Relaxed structures: Pr3InN

Biaxial strain was applied to Pr3InN in the (001) plane. Positive strain is tensile. The atoms and the rest of the lattice relaxed, so that the only stress is the imposed one.

Pr3InN (Pm-3m), spin-polarized, relaxed in PBEsol (VASP):
{"group": "Pm-3m", "cell": {"a": 4.851}, "sites": [["In", "1a", 0, 0, 0], ["N", "1b", 0.5, 0.5, 0.5], ["Pr", "3c", 0, 0.5, 0.5]]}

Pr3InN (Pm-3m), -1.6% biaxial strain in the (001) plane, spin-polarized, relaxed in PBEsol (VASP):
{"group": "P4/mmm", "cell": {"a": 4.773, "c": 4.907}, "sites": [["In", "1a", 0, 0, 0], ["N", "1d", 0.5, 0.5, 0.5], ["Pr", "1c", 0.5, 0.5, 0], ["Pr", "2e", 0, 0.5, 0.5]]}

Pr3InN (Pm-3m), +1.6% biaxial strain in the (001) plane, spin-polarized, relaxed in PBEsol (VASP):
{"group": "P4/mmm", "cell": {"a": 4.928, "c": 4.814}, "sites": [["In", "1a", 0, 0, 0], ["N", "1d", 0.5, 0.5, 0.5], ["Pr", "1c", 0.5, 0.5, 0], ["Pr", "2e", 0, 0.5, 0.5]]}

Pr3InN (Pm-3m), +1.6% biaxial strain in the (001) plane, other dimensions held, spin-polarized, relaxed in PBEsol (VASP):
{"group": "P4/mmm", "cell": {"a": 4.928, "c": 4.851}, "sites": [["In", "1a", 0, 0, 0], ["N", "1d", 0.5, 0.5, 0.5], ["Pr", "1c", 0.5, 0.5, 0], ["Pr", "2e", 0, 0.5, 0.5]]}
